Relaxed structures: SnGe

The crystal structure of SnGe was changed from I-4m2 to wurtzite, zinc blende or NiAs type. The composition was held, and the atoms and the lattice relaxed within each structure's symmetry.

SnGe (I-4m2), unstable to distortion according to a learned potential, relaxed in PBE (VASP):
{"group": "I-4m2", "cell": {"a": 5.523, "c": 3.125}, "sites": [["Ge", "2a", 0, 0, 0], ["Sn", "2c", 0, 0.5, 0.25]]}
